Ag4Sc4Cd3InAl4 (Immm)

This crystal was modelled from MgScInAl (Pmmm) by replacing Mg by Ag, then replacing 75% of the In by Cd in an ordered pattern.

Method
VASP relaxed the cell in r2SCAN, with PBE PAW potentials (Al, Sc_sv, Ag, Cd, In_d), a 450 eV cutoff, Gaussian smearing of 0.1 eV. A copy was also relaxed with PBEsol (VASP) and the machine-learned potential PET-MAD-S 1.6.

Computing times, on virtual CPUs of a shared AMD EPYC server
Method | k-points | One run
r2SCAN (VASP) | 5×5×5 | 3.7 min on 8 CPUs
PBEsol (VASP) | 5×5×5 | 3.7 min on 4 CPUs
r2SCAN-L (VASP) | 5×5×5 | 7.8 min on 4 CPUs
PET-MAD-S 1.6 | n/a | under 1 s on 1 CPU
One run is the wall time to compute the 16-atom cell from scratch, at fixed geometry with those k-points, plus any analysis of its bands, orbitals and charges, which differs between methods.

The density of states is a broadened average over interpolated bands, and can be 20% or more from the value at the Fermi level itself.

Structure
The crystal is orthorhombic (Immm). Its primitive cell in fractional coordinates:
a, b, c = 7.365, 7.365, 7.365 Å; α, β, γ = 108.56°, 108.99°, 110.87°
Ag 0.4981 0.2477 0.2495
Ag 0.4981 0.7486 0.7505
Ag 0.0019 0.2523 0.7505
Ag 0.0019 0.7514 0.2495
Al 0.2553 0.0017 0.7536
Al 0.2447 0.4983 0.2464
Al 0.748 0.0017 0.2464
Al 0.752 0.4983 0.7536
Sc 0.9984 0.9983 0.9968
Sc 0.9984 0.5017 0.5001
Sc 0.5016 0.9983 0.4999
Sc 0.5016 0.5017 0.0032
Cd 0.25 0.75 0
Cd 0.25 0.25 0.5
Cd 0.75 0.25 0
In 0.75 0.75 0.5

Properties
Property | r2SCAN | PBEsol | PET-MAD-S 1.6
Formation energy (eV/atom) | −0.247 | −0.268 | −0.255
Volume per atom (Å³) | 19.21 | 18.69 | 19.26
Bulk modulus (GPa) | n/a | n/a | 74
Density of states within 0.4 eV of E_F (states/eV per atom) | 0.62 | 0.66 | n/a

It has no band gap in r2SCAN.

Stability
At 0 K, PET-MAD-S 1.6 finds no imaginary vibration at the zone centre.